Magnetic moments of Cr3GeC (Cmcm)

The starting structure is Materials Project mp-29804.

Method
VASP relaxed the atoms and the lattice in PBE, with PBE PAW potentials (C, Cr_pv, Ge_d), a 520 eV cutoff, Gaussian smearing of 0.1 eV and 9×4×3 k-points along the computed cell's own vectors. The spins are collinear and spin–orbit coupling is left out, so no moment has an orbital part. An atom's moment is the part within a sphere round it, so the atoms' moments needn't add up to the cell's. In a test, such moments on V to Ni lay typically 0.2 to 0.4 μB from measured ordered moments. In a test, a search of spin orders like the one below ended with antiparallel spins for three in four known antiferromagnets, and with parallel ones for seven in eight ferromagnets.

Computing times, on virtual CPUs of a shared Intel Xeon server
Method | k-points | Work | Runs | Total CPU time
PBE (VASP) | 9×4×3 | 1 cell of 20 atoms, relaxed | 12 | 12 h
A total includes any relaxation, mostly from another method's geometry, and further runs for band edges, spin states, other properties or references, whose cells and meshes can differ.

The PBE formation energy is against the pure elements, each relaxed by the same method, and has no fitted corrections. In a test on known compounds, such values lay typically 0.05 eV per atom from measured enthalpies, and over 0.18 in one case of ten. It doesn't show whether the crystal is stable against other compounds.

Results
Property | Method and value
Net spin moment of the 20-atom cell | PBE gives 0.00 μB
Formation energy | PBE gives −0.074 eV/atom
Volume | PBE gives 11.41 Å³ per atom

In PBE the state given has antiparallel spins that cancel, and no gap or one of under 0.1 eV. Its spins started with sizes of 3 μB on some of the Cr. The cell was doubled to hold this order. The crystal was first relaxed from a start with parallel spins, and two other patterns of signs were then tried at that geometry. The lower lay 10 meV per atom of Cr below the first state, so it was relaxed in its turn and is the one given. The first had parallel spins, with a net moment of 5.66 μB for this cell. An order that wasn't tried may lie lower. The relaxation kept the symmetry of the atoms and their starting spins. Any distortions of under 0.02 Å were then averaged out.

Structure
The crystal is orthorhombic (Cmcm). Its 20-atom cell in extended XYZ format, in Å:
20
Lattice="2.8598 0 0 0 0 7.6997 0 -10.3649 0" pbc="T T T"
C 1.43 0 3.85
C 1.43 0 0
C 0 -5.182 3.85
C 0 -5.182 0
Cr 1.43 -3.876 3.51
Cr 1.43 -6.488 4.19
Cr 1.43 -3.876 0.34
Cr 1.43 -6.488 7.36
Cr 1.43 -0.319 1.925
Cr 1.43 -10.046 5.775
Cr 0 -9.059 3.51
Cr 0 -1.306 4.19
Cr 0 -9.059 0.34
Cr 0 -1.306 7.36
Cr 0 -5.501 1.925
Cr 0 -4.864 5.775
Ge 1.43 -7.659 1.925
Ge 1.43 -2.706 5.775
Ge 0 -2.476 1.925
Ge 0 -7.888 5.775

Spin moments in μB, in the same order of atoms:
PBE: 0.03 0.03 −0.03 −0.03 1.05 1.05 1.05 1.05 1.35 1.35 −1.05 −1.05 −1.05 −1.05 −1.35 −1.35 0.02 0.02 −0.02 −0.02